PbZrSe3 (P4mm)

This crystal was modelled from PbZrS3 (P4mm; itself made from PbTiO3 by substitution) by replacing S by Se.

PBE: plane-wave DFT (VASP), gave the structure
HSE06@PBE: hybrid DFT (GPAW), at the PBE geometry
MACE-MPA-0: machine-learned potential, relaxed for itself
SCAN: meta-GGA DFT (VASP), at the PBE geometry

Computing times, on virtual CPUs of a shared server
Method | k-points | One run
PBE (VASP) | 5×5×4 | not given
SCAN (VASP) | 5×5×4 | not given
HSE06@PBE (GPAW) | 3×3×3 | 51 s on 2 CPUs
MACE-MPA-0 | n/a | under 1 s on 1 CPU
One run is the wall time to compute the 5-atom cell from scratch, at fixed geometry with those k-points, plus any analysis of its bands, orbitals and charges, which differs between methods.

A machine-learned potential finds that this structure, once disturbed, distorts and gains at least 85 meV per atom. The HSE06@PBE k-mesh misses a band edge, which was reached by a step of 0.64 eV along the PBE bands. Spin-orbit coupling is left out of the properties listed below, though the crystal holds Pb.

The crystal is tetragonal (P4mm). Its primitive cell in fractional coordinates:
a, b, c = 5.119, 5.119, 6.024 Å; α, β, γ = 90°, 90°, 90°
Se 0 0.5 0.4551
Se 0.5 0 0.4551
Se 0.5 0.5 0.9964
Zr 0.5 0.5 0.5937
Pb 0 0 0.1899

Zr has 5 Se at 2.43 to 2.69 Å; Pb has 4 Se at 3.02 Å.

At 0 K, MACE-MPA-0 finds it unstable, with imaginary vibration at the zone centre (down to 33i cm⁻¹).

Band gap (eV): PBE gives 0.74, HSE06@PBE gives 1.66, SCAN gives 1.08
Formation energy (eV/atom): PBE gives −0.853, MACE-MPA-0 gives −0.862
Volume per atom (Å³): PBE gives 31.58, MACE-MPA-0 gives 31.80

In PBE the gap is indirect; the valence edge is mainly Se p; the conduction edge is mainly Zr d.